RbYSTe (R3m)

This crystal was derived from CsLaSTe (R3m) by replacing La by Y, then replacing Cs by Rb.

How was it computed?
Structure relaxed by r2SCAN in our DFT code. Relaxed separately: the hybrid HSE06 (VASP) and PBEsol (our DFT code).

Computing times, on virtual CPUs of a shared AMD EPYC server
Method | k-points | One run
r2SCAN (our DFT code) | 8×8×8 | 49 s on 1 CPU
PBEsol (our DFT code) | 8×8×8 | 30 s on 1 CPU
LAK (VASP) | 8×8×8 | not given
HISS (our DFT code) | 4×4×4 | 39 s on 1 CPU
HSE06 (VASP) | 4×4×4 | not given
RPA@r2SCAN (VASP) | n/a | not given
One run is the wall time to compute the 4-atom cell from scratch, at fixed geometry with those k-points, plus any analysis of its bands, orbitals and charges, which differs between methods. Semilocal runs correct the energies, forces and stresses of HISS (our DFT code) and HSE06 (VASP) for a coarse k-mesh, and a single run's time leaves them out. The RPA's time for a cell covers about twenty starts of its program, on the primitive cell and several k-meshes, which count as one run.

Spin-orbit coupling is left out of the properties listed below, though the crystal holds Te. The formation energy's elemental references include the S8 molecule. The HSE06 k-mesh is coarse, which can put its gap about 0.05 eV off.

What does the calculation predict?
Band gap (eV): r2SCAN gives 1.67, HSE06 gives 2.06, PBEsol gives 1.13
Formation energy (eV/atom): r2SCAN gives −1.894, HSE06 gives −1.800, PBEsol gives −1.629
Volume per atom (Å³): r2SCAN gives 32.12, HSE06 gives 31.98, PBEsol gives 30.81
Mean static permittivity: r2SCAN gives 11.7, PBEsol gives 13.1
Bulk modulus (GPa): PBEsol gives 37
Harmonic-mean electron mass (m_e): r2SCAN gives 0.547, HSE06 gives 0.517, PBEsol gives 0.504

In r2SCAN the gap is indirect; the valence edge is mainly Te p; the conduction edge is mainly Y d.

What is known of its stability?
At 0 K, r2SCAN finds no imaginary vibration at the zone centre. The RPA's numerical error is about 5 meV per atom in a crystal with a clear gap and 15 in one without, or at times three times that, so it doesn't resolve smaller differences. In RPA@r2SCAN (VASP), at the r2SCAN geometry, this crystal's formation energy from the elements is −1.916 eV/atom.

Where are the atoms?
The crystal is trigonal (R3m). Its primitive cell in POSCAR format:
RbYSTe
1.0
4.2735 0 0
-2.1367 -3.701 0
0 2.4673 -8.1245
S Te Rb Y
1 1 1 1
Direct
0.7645 0.529 0.2935
0.2288 0.4575 0.6863
0.0021 0.0042 0.0063
0.487 0.9741 0.4611

Rb has 3 S at 3.40 and 3 Te at 3.58 Å; Y has 3 S at 2.82 and 3 Te at 3.07 Å.